Crystal record: La3SeO3 (R-3)

The starting structure is a calculated one from the Alexandria database (agm003547816).

r2SCAN: meta-GGA DFT (our DFT code), gave the structure
PBEsol: plane-wave DFT (our DFT code), relaxed for itself
SevenNet-l3i5: machine-learned potential, relaxed for itself

Computing times, on virtual CPUs of a shared AMD EPYC server
Method | k-points | One run
r2SCAN (our DFT code) | 4×4×4 | 56 s on 1 CPU
r2SCAN (VASP) | 4×4×4 | not given
PBEsol (our DFT code) | 4×4×4 | 47 s on 1 CPU
mBJ (VASP) | 4×4×4 | not given
TASK (VASP) | 4×4×4 | not given
HSE06 (our DFT code) | 4×4×4 | 52 s on 4 CPUs
PBEsol0 (our DFT code) | 3×3×3 | 58 s on 2 CPUs
SevenNet-l3i5 | n/a | under 1 s on 1 CPU
One run is the wall time to compute the 14-atom cell from scratch, at fixed geometry with those k-points, plus any analysis of its bands, orbitals and charges, which differs between methods.

Property | r2SCAN | PBEsol | SevenNet-l3i5
Formation energy (eV/atom) | −3.282 | −3.036 | −3.069
Bulk modulus (GPa) | n/a | 85 | 77
Shear modulus (GPa) | n/a | 43 | 36

At 0 K, PBEsol finds no imaginary vibration at the zone centre.

Trigonal, R-3 (No. 148, hexagonal axes), with a = 7.055 Å, c = 21.386 Å
O 18f (0.0001, 0.3334, 0.2915)
Se 6c (0, 0, 0.1667)
La 18f (0.0023, 0.3356, 0.0709)

La has 4 O at 2.41 to 2.45 and 2 Se at 3.12 Å.